Relaxed structures: ThPd2Si2

The outermost plane of Pd on both faces of a (100) film of ThPd2Si2 was replaced by Mn, Fe or Ni. The film has 25 atoms in its cell. They relaxed, at the in-plane lattice that an earlier step gave it.

A (100) film of ThPd2Si2, about 10 Å thick, relaxed in PBEsol:
25
Lattice="4.182 0 0 0 9.9825 0 0 0 21.3583" pbc="T T F"
Si 2.091 1.224 6.399
Si 2.091 8.758 6.399
Pd 0 2.396 6.659
Th 2.091 4.991 6.686
Pd 0 7.586 6.659
Th 0 0 8.552
Pd 2.091 2.477 8.59
Si 0 3.804 8.585
Si 0 6.178 8.585
Pd 2.091 7.505 8.59
Si 2.091 1.17 10.679
Pd 0 2.523 10.679
Th 2.091 4.991 10.679
Pd 0 7.459 10.679
Si 2.091 8.813 10.679
Th 0 0 12.806
Pd 2.091 2.477 12.769
Si 0 3.804 12.773
Si 0 6.178 12.773
Pd 2.091 7.505 12.769
Pd 0 2.396 14.699
Th 2.091 4.991 14.672
Pd 0 7.586 14.699
Si 2.091 1.224 14.959
Si 2.091 8.758 14.959

A (100) film of ThPd2Si2, about 10 Å thick, with Mn for the outermost Pd, spin-polarized, relaxed in PBEsol:
25
Lattice="4.182 0 0 0 9.9825 0 0 0 21.5677" pbc="T T F"
Si 2.091 1.278 6.589
Si 2.091 8.705 6.589
Th 2.091 4.991 6.747
Mn 0 2.499 6.78
Mn 0 7.483 6.78
Th 0 0 8.602
Pd 2.091 2.504 8.721
Si 0 3.817 8.728
Si 0 6.165 8.728
Pd 2.091 7.479 8.721
Si 2.091 1.153 10.784
Pd 0 2.469 10.784
Th 2.091 4.991 10.784
Pd 0 7.514 10.784
Si 2.091 8.829 10.784
Pd 2.091 2.504 12.847
Si 0 3.817 12.84
Si 0 6.165 12.84
Pd 2.091 7.479 12.847
Th 0 0 12.966
Mn 0 2.499 14.788
Th 2.091 4.991 14.821
Mn 0 7.483 14.788
Si 2.091 1.278 14.979
Si 2.091 8.705 14.979

A (100) film of ThPd2Si2, about 10 Å thick, with Fe for the outermost Pd, relaxed in PBEsol:
25
Lattice="4.182 0 0 0 9.9825 0 0 0 21.5677" pbc="T T F"
Si 2.091 1.834 6.414
Si 2.091 8.148 6.414
Th 2.091 4.991 6.714
Fe 0 2.592 6.925
Fe 0 7.39 6.925
Th 0 0 8.122
Pd 2.091 2.477 8.785
Si 0 3.788 8.785
Si 0 6.194 8.785
Pd 2.091 7.505 8.785
Si 2.091 1.141 10.784
Pd 0 2.38 10.784
Th 2.091 4.991 10.784
Pd 0 7.603 10.784
Si 2.091 8.841 10.784
Pd 2.091 2.477 12.783
Si 0 3.788 12.783
Si 0 6.194 12.783
Pd 2.091 7.505 12.783
Th 0 0 13.445
Fe 0 2.592 14.643
Fe 0 7.39 14.643
Th 2.091 4.991 14.854
Si 2.091 1.834 15.153
Si 2.091 8.148 15.153

A (100) film of ThPd2Si2, about 10 Å thick, with Ni for the outermost Pd, relaxed in PBEsol:
25
Lattice="4.182 0 0 0 9.9825 0 0 0 21.5677" pbc="T T F"
Si 2.091 1.326 6.588
Si 2.091 8.656 6.588
Th 2.091 4.991 6.818
Ni 0 2.331 6.928
Ni 0 7.651 6.928
Th 0 0 8.602
Pd 2.091 2.498 8.727
Si 0 3.794 8.662
Si 0 6.189 8.662
Pd 2.091 7.484 8.727
Si 2.091 1.159 10.784
Pd 0 2.523 10.784
Th 2.091 4.991 10.784
Pd 0 7.46 10.784
Si 2.091 8.823 10.784
Pd 2.091 2.498 12.841
Pd 2.091 7.484 12.841
Si 0 3.794 12.906
Si 0 6.189 12.906
Th 0 0 12.966
Ni 0 2.331 14.639
Ni 0 7.651 14.639
Th 2.091 4.991 14.75
Si 2.091 1.326 14.98
Si 2.091 8.656 14.98
